Relaxed structures: Sr4Bi2S

In Sr4Bi2S, a fraction x of the Sr atoms was replaced by Ba. Every composition used one cell of 7 atoms with 4 of these sites, and the atoms and the lattice relaxed.

Sr4Bi2S (I4/mmm), unstable to distortion according to a learned potential, relaxed in HSE06 (our DFT code):
{"group": "I4/mmm", "cell": {"a": 5.5, "c": 17.535}, "sites": [["Bi", "4e", 0, 0, 0.134], ["S", "2b", 0, 0, 0.5], ["Sr", "4c", 0, 0.5, 0], ["Sr", "4e", 0, 0, 0.3242]]}

Sr4Bi2S (I4/mmm), unstable to distortion according to a learned potential, relaxed in SOGGA (VASP):
{"group": "I4/mmm", "cell": {"a": 5.437, "c": 17.309}, "sites": [["Bi", "4e", 0, 0, 0.1334], ["S", "2b", 0, 0, 0.5], ["Sr", "4c", 0, 0.5, 0], ["Sr", "4e", 0, 0, 0.3247]]}

Sr4Bi2S (I4/mmm), unstable to distortion according to a learned potential, relaxed in LDA (VASP):
{"group": "I4/mmm", "cell": {"a": 5.392, "c": 17.123}, "sites": [["Bi", "4e", 0, 0, 0.1335], ["S", "2b", 0, 0, 0.5], ["Sr", "4c", 0, 0.5, 0], ["Sr", "4e", 0, 0, 0.3248]]}

Sr4Bi2S (I4/mmm), unstable to distortion according to a learned potential, relaxed in r2SCAN+SOC (our DFT code):
{"group": "I4/mmm", "cell": {"a": 5.511, "c": 17.516}, "sites": [["Bi", "4e", 0, 0, 0.1338], ["S", "2b", 0, 0, 0.5], ["Sr", "4c", 0, 0.5, 0], ["Sr", "4e", 0, 0, 0.3238]]}

Sr4Bi2S (I4/mmm), unstable to distortion according to a learned potential, relaxed in AM05 (SIESTA):
{"group": "I4/mmm", "cell": {"a": 5.468, "c": 17.44}, "sites": [["Bi", "4e", 0, 0, 0.1338], ["S", "2b", 0, 0, 0.5], ["Sr", "4c", 0, 0.5, 0], ["Sr", "4e", 0, 0, 0.3243]]}

BaSr3Bi2S (I4mm), unstable to distortion according to a learned potential, relaxed in PBEsol (Quantum ESPRESSO):
{"group": "I4mm", "cell": {"a": 5.461, "c": 17.738}, "sites": [["Ba", "2a", 0, 0, 0.013], ["Bi", "2a", 0, 0, 0.2071], ["Bi", "2a", 0, 0, 0.4708], ["S", "2a", 0, 0, 0.83], ["Sr", "2a", 0, 0, 0.6624], ["Sr", "4b", 0, 0.5, 0.336]]}

BaSr3Bi2S (I4mm), unstable to distortion according to a learned potential, relaxed in r2SCAN (our DFT code):
{"group": "I4mm", "cell": {"a": 5.527, "c": 17.965}, "sites": [["Ba", "2a", 0, 0, 0.0133], ["Bi", "2a", 0, 0, 0.2066], ["Bi", "2a", 0, 0, 0.4713], ["S", "2a", 0, 0, 0.8302], ["Sr", "2a", 0, 0, 0.6621], ["Sr", "4b", 0, 0.5, 0.3359]]}

BaSr3Bi2S (I4mm), unstable to distortion according to a learned potential, relaxed in SOGGA (VASP):
{"group": "I4mm", "cell": {"a": 5.453, "c": 17.68}, "sites": [["Ba", "2a", 0, 0, 0.0126], ["Bi", "2a", 0, 0, 0.2069], ["Bi", "2a", 0, 0, 0.4704], ["S", "2a", 0, 0, 0.8307], ["Sr", "2a", 0, 0, 0.6624], ["Sr", "4b", 0, 0.5, 0.3361]]}

BaSr3Bi2S (I4mm), unstable to distortion according to a learned potential, relaxed in LDA (VASP):
{"group": "I4mm", "cell": {"a": 5.408, "c": 17.511}, "sites": [["Ba", "2a", 0, 0, 0.0126], ["Bi", "2a", 0, 0, 0.2071], ["Bi", "2a", 0, 0, 0.4706], ["S", "2a", 0, 0, 0.8303], ["Sr", "2a", 0, 0, 0.6623], ["Sr", "4b", 0, 0.5, 0.3361]]}

BaSr3Bi2S (I4mm), unstable to distortion according to a learned potential, relaxed in r2SCAN+SOC (our DFT code):
{"group": "I4mm", "cell": {"a": 5.53, "c": 17.932}, "sites": [["Ba", "2a", 0, 0, 0.0137], ["Bi", "2a", 0, 0, 0.207], ["Bi", "2a", 0, 0, 0.471], ["S", "2a", 0, 0, 0.8302], ["Sr", "2a", 0, 0, 0.6617], ["Sr", "4b", 0, 0.5, 0.3358]]}

BaSr3Bi2S (I4mm), unstable to distortion according to a learned potential, relaxed in AM05 (SIESTA):
{"group": "I4mm", "cell": {"a": 5.486, "c": 17.836}, "sites": [["Ba", "2a", 0, 0, 0.0131], ["Bi", "2a", 0, 0, 0.2067], ["Bi", "2a", 0, 0, 0.4708], ["S", "2a", 0, 0, 0.8307], ["Sr", "2a", 0, 0, 0.6622], ["Sr", "4b", 0, 0.5, 0.3359]]}

Ba2Sr2Bi2S (I4/mmm), relaxed in PBEsol (Quantum ESPRESSO):
{"group": "I4/mmm", "cell": {"a": 5.478, "c": 18.164}, "sites": [["Ba", "4e", 0, 0, 0.3254], ["Bi", "4e", 0, 0, 0.1303], ["S", "2b", 0, 0, 0.5], ["Sr", "4c", 0, 0.5, 0]]}

Ba2Sr2Bi2S (I4/mmm), relaxed in r2SCAN (our DFT code):
{"group": "I4/mmm", "cell": {"a": 5.546, "c": 18.397}, "sites": [["Ba", "4e", 0, 0, 0.3252], ["Bi", "4e", 0, 0, 0.1307], ["S", "2b", 0, 0, 0.5], ["Sr", "4c", 0, 0.5, 0]]}

Ba2Sr2Bi2S (I4/mmm), relaxed in SOGGA (VASP):
{"group": "I4/mmm", "cell": {"a": 5.468, "c": 18.07}, "sites": [["Ba", "4e", 0, 0, 0.3257], ["Bi", "4e", 0, 0, 0.1304], ["S", "2b", 0, 0, 0.5], ["Sr", "4c", 0, 0.5, 0]]}

Ba2Sr2Bi2S (I4/mmm), relaxed in LDA (VASP):
{"group": "I4/mmm", "cell": {"a": 5.424, "c": 17.916}, "sites": [["Ba", "4e", 0, 0, 0.3256], ["Bi", "4e", 0, 0, 0.1303], ["S", "2b", 0, 0, 0.5], ["Sr", "4c", 0, 0.5, 0]]}

Ba2Sr2Bi2S (I4/mmm), relaxed in r2SCAN+SOC (our DFT code):
{"group": "I4/mmm", "cell": {"a": 5.549, "c": 18.365}, "sites": [["Ba", "4e", 0, 0, 0.3248], ["Bi", "4e", 0, 0, 0.1305], ["S", "2b", 0, 0, 0.5], ["Sr", "4c", 0, 0.5, 0]]}

Ba2Sr2Bi2S (I4/mmm), relaxed in AM05 (SIESTA):
{"group": "I4/mmm", "cell": {"a": 5.502, "c": 18.25}, "sites": [["Ba", "4e", 0, 0, 0.3253], ["Bi", "4e", 0, 0, 0.1305], ["S", "2b", 0, 0, 0.5], ["Sr", "4c", 0, 0.5, 0]]}

Ba3SrBi2S (Immm), unstable to distortion according to a learned potential, relaxed in PBEsol (Quantum ESPRESSO):
{"group": "Immm", "cell": {"a": 5.527, "b": 5.734, "c": 18.22}, "sites": [["Ba", "2b", 0, 0.5, 0.5], ["Ba", "4i", 0, 0, 0.3243], ["Bi", "4i", 0, 0, 0.1321], ["S", "2c", 0, 0, 0.5], ["Sr", "2d", 0, 0.5, 0]]}

Ba3SrBi2S (Immm), unstable to distortion according to a learned potential, relaxed in r2SCAN (our DFT code):
{"group": "Immm", "cell": {"a": 5.601, "b": 5.791, "c": 18.468}, "sites": [["Ba", "2b", 0, 0.5, 0.5], ["Ba", "4i", 0, 0, 0.3239], ["Bi", "4i", 0, 0, 0.1325], ["S", "2c", 0, 0, 0.5], ["Sr", "2d", 0, 0.5, 0]]}

Ba3SrBi2S (Immm), unstable to distortion according to a learned potential, relaxed in SOGGA (VASP):
{"group": "Immm", "cell": {"a": 5.517, "b": 5.696, "c": 18.117}, "sites": [["Ba", "2b", 0, 0.5, 0.5], ["Ba", "4i", 0, 0, 0.3246], ["Bi", "4i", 0, 0, 0.1318], ["S", "2c", 0, 0, 0.5], ["Sr", "2d", 0, 0.5, 0]]}

Ba3SrBi2S (Immm), unstable to distortion according to a learned potential, relaxed in LDA (VASP):
{"group": "Immm", "cell": {"a": 5.474, "b": 5.66, "c": 17.968}, "sites": [["Ba", "2b", 0, 0.5, 0.5], ["Ba", "4i", 0, 0, 0.3245], ["Bi", "4i", 0, 0, 0.1319], ["S", "2c", 0, 0, 0.5], ["Sr", "2d", 0, 0.5, 0]]}

Ba3SrBi2S (Immm), unstable to distortion according to a learned potential, relaxed in r2SCAN+SOC (our DFT code):
{"group": "Immm", "cell": {"a": 5.603, "b": 5.798, "c": 18.43}, "sites": [["Ba", "2b", 0, 0.5, 0.5], ["Ba", "4i", 0, 0, 0.3235], ["Bi", "4i", 0, 0, 0.1323], ["S", "2c", 0, 0, 0.5], ["Sr", "2d", 0, 0.5, 0]]}

Ba3SrBi2S (Immm), unstable to distortion according to a learned potential, relaxed in AM05 (SIESTA):
{"group": "Immm", "cell": {"a": 5.547, "b": 5.745, "c": 18.304}, "sites": [["Ba", "2b", 0, 0.5, 0.5], ["Ba", "4i", 0, 0, 0.3241], ["Bi", "4i", 0, 0, 0.1322], ["S", "2c", 0, 0, 0.5], ["Sr", "2d", 0, 0.5, 0]]}

Ba4Bi2S (I4/mmm), unstable to distortion according to a learned potential, relaxed in PBEsol (Quantum ESPRESSO):
{"group": "I4/mmm", "cell": {"a": 5.781, "c": 18.206}, "sites": [["Ba", "4c", 0, 0.5, 0], ["Ba", "4e", 0, 0, 0.323], ["Bi", "4e", 0, 0, 0.1323], ["S", "2b", 0, 0, 0.5]]}

Ba4Bi2S (I4/mmm), unstable to distortion according to a learned potential, relaxed in SOGGA (VASP):
{"group": "I4/mmm", "cell": {"a": 5.742, "c": 18.109}, "sites": [["Ba", "4c", 0, 0.5, 0], ["Ba", "4e", 0, 0, 0.3232], ["Bi", "4e", 0, 0, 0.132], ["S", "2b", 0, 0, 0.5]]}

Ba4Bi2S (I4/mmm), unstable to distortion according to a learned potential, relaxed in LDA (VASP):
{"group": "I4/mmm", "cell": {"a": 5.707, "c": 17.959}, "sites": [["Ba", "4c", 0, 0.5, 0], ["Ba", "4e", 0, 0, 0.3232], ["Bi", "4e", 0, 0, 0.1321], ["S", "2b", 0, 0, 0.5]]}

Ba4Bi2S (I4/mmm), unstable to distortion according to a learned potential, relaxed in r2SCAN+SOC (our DFT code):
{"group": "I4/mmm", "cell": {"a": 5.849, "c": 18.43}, "sites": [["Ba", "4c", 0, 0.5, 0], ["Ba", "4e", 0, 0, 0.3221], ["Bi", "4e", 0, 0, 0.1326], ["S", "2b", 0, 0, 0.5]]}

Ba4Bi2S (I4/mmm), unstable to distortion according to a learned potential, relaxed in AM05 (SIESTA):
{"group": "I4/mmm", "cell": {"a": 5.788, "c": 18.299}, "sites": [["Ba", "4c", 0, 0.5, 0], ["Ba", "4e", 0, 0, 0.3228], ["Bi", "4e", 0, 0, 0.1326], ["S", "2b", 0, 0, 0.5]]}
